Relaxed structures: Pd3Au3Ag

Films of Pd3Au3Ag were cut with (0001) or (10-10) faces. Each has the bulk's composition, and bare surfaces. Indices refer to the conventional cell of the ordered crystal (P63/m). The in-plane lattice was held at the bulk's, and all atoms relaxed.

Pd3Au3Ag (P63/m), relaxed in PBEsol:
{"group": "P6_3/m", "cell": {"a": 7.425, "c": 4.66}, "sites": [["Ag", "2c", "1/3", "2/3", 0.25], ["Au", "6h", 0.0447, 0.8028, 0.25], ["Pd", "6h", 0.0952, 0.6179, 0.75]]}

The (0001) surface of Pd3Au3Ag (P63/m), 11.7 Å film, relaxed in r2SCAN:
35
Lattice="7.5014 0 0 -3.7507 6.4964 0 0 0 22.321" pbc="T T F"
Au 0.57 1.557 6.431
Ag 0 4.331 6.431
Au -2.688 5.224 6.431
Au 2.117 6.212 6.431
Pd 3.216 0.629 6.508
Pd 5.349 2.47 6.508
Pd 2.688 3.397 6.508
Au 1.655 0.286 8.815
Au 6.426 1.29 8.815
Ag 3.751 2.165 8.839
Pd 1.071 3.092 8.796
Pd -1.609 4.023 8.796
Au 3.171 4.92 8.815
Pd 0.538 5.878 8.796
Pd 3.223 0.605 11.16
Au 0.578 1.572 11.16
Pd 5.366 2.489 11.16
Pd 2.663 3.403 11.16
Ag 0 4.331 11.16
Au -2.679 5.209 11.16
Au 2.1 6.211 11.16
Au 1.655 0.286 13.506
Au 6.426 1.29 13.506
Ag 3.751 2.165 13.482
Pd 1.071 3.092 13.525
Pd -1.609 4.023 13.525
Au 3.171 4.92 13.506
Pd 0.538 5.878 13.525
Pd 3.216 0.629 15.813
Pd 5.349 2.47 15.813
Pd 2.688 3.397 15.813
Au 0.57 1.557 15.89
Ag 0 4.331 15.89
Au -2.688 5.224 15.89
Au 2.117 6.212 15.89

The (0001) surface of Pd3Au3Ag (P63/m), 11.7 Å film, relaxed in PBEsol:
35
Lattice="7.4254 0 0 -3.7127 6.4305 0 0 0 22.321" pbc="T T F"
Au 0.558 1.54 6.477
Ag 0 4.287 6.478
Au -2.658 5.177 6.477
Au 2.1 6.144 6.477
Pd 3.189 0.629 6.551
Pd 5.286 2.447 6.551
Pd 2.663 3.355 6.551
Au 1.632 0.288 8.836
Au 6.36 1.27 8.836
Pd 1.06 3.068 8.819
Pd -1.586 3.978 8.819
Au 3.146 4.873 8.836
Pd 0.526 5.815 8.819
Ag 3.713 2.144 8.862
Pd 3.194 0.603 11.16
Au 0.567 1.555 11.16
Pd 5.306 2.465 11.16
Pd 2.638 3.363 11.16
Ag 0 4.287 11.16
Au -2.65 5.163 11.16
Au 2.083 6.144 11.16
Au 1.632 0.288 13.485
Au 6.36 1.27 13.485
Ag 3.713 2.144 13.459
Pd 1.06 3.068 13.502
Pd -1.586 3.978 13.502
Au 3.146 4.873 13.485
Pd 0.526 5.815 13.502
Pd 3.189 0.629 15.77
Au 0.558 1.54 15.844
Pd 5.286 2.447 15.77
Pd 2.663 3.355 15.77
Ag 0 4.287 15.843
Au -2.658 5.177 15.844
Au 2.1 6.144 15.844

The (10-10) surface of Pd3Au3Ag (P63/m), 12.9 Å film, relaxed in r2SCAN:
28
Lattice="7.5014 0 0 0 4.703 0 0 0 25.2858" pbc="T T F"
Au 5.788 1.176 6.648
Pd 4.347 3.527 6.887
Au 0.993 1.176 7.5
Au 6.988 3.527 7.612
Ag 3.63 1.176 8.309
Pd 2.114 3.527 8.544
Pd 6.389 1.176 9.325
Pd 4.824 3.527 9.546
Pd 1.586 1.176 10.207
Ag 7.501 3.527 10.438
Au 4.298 1.176 11.093
Au 2.67 3.527 11.323
Pd 6.961 1.176 12.058
Au 5.403 3.527 12.33
Au 2.099 1.176 12.956
Pd 0.541 3.527 13.228
Au 4.832 1.176 13.963
Au 3.204 3.527 14.193
Ag 0.001 1.176 14.847
Pd 5.916 3.527 15.079
Pd 2.678 1.176 15.74
Pd 1.112 3.527 15.961
Pd 5.387 1.176 16.742
Ag 3.871 3.527 16.977
Au 0.513 1.176 17.674
Au 6.508 3.527 17.785
Pd 3.154 1.176 18.399
Au 1.713 3.527 18.638

The (10-10) surface of Pd3Au3Ag (P63/m), 12.9 Å film, relaxed in PBEsol:
28
Lattice="7.4254 0 0 0 4.6604 0 0 0 25.2858" pbc="T T F"
Au 5.75 1.165 6.704
Pd 4.312 3.495 6.953
Au 0.998 1.165 7.541
Au 6.931 3.495 7.681
Ag 3.61 1.165 8.353
Pd 2.113 3.495 8.596
Pd 6.335 1.165 9.359
Pd 4.783 3.495 9.579
Pd 1.57 1.165 10.223
Ag 0.006 3.495 10.47
Au 4.253 1.165 11.107
Au 2.645 3.495 11.349
Pd 6.896 1.165 12.053
Au 5.346 3.495 12.336
Au 2.08 1.165 12.95
Pd 0.529 3.495 13.233
Au 4.78 1.165 13.937
Au 3.172 3.495 14.179
Ag 7.419 1.165 14.816
Pd 5.855 3.495 15.063
Pd 2.642 1.165 15.707
Pd 1.091 3.495 15.926
Pd 5.313 1.165 16.69
Ag 3.816 3.495 16.933
Au 0.495 1.165 17.605
Au 6.427 3.495 17.745
Pd 3.113 1.165 18.332
Au 1.676 3.495 18.582
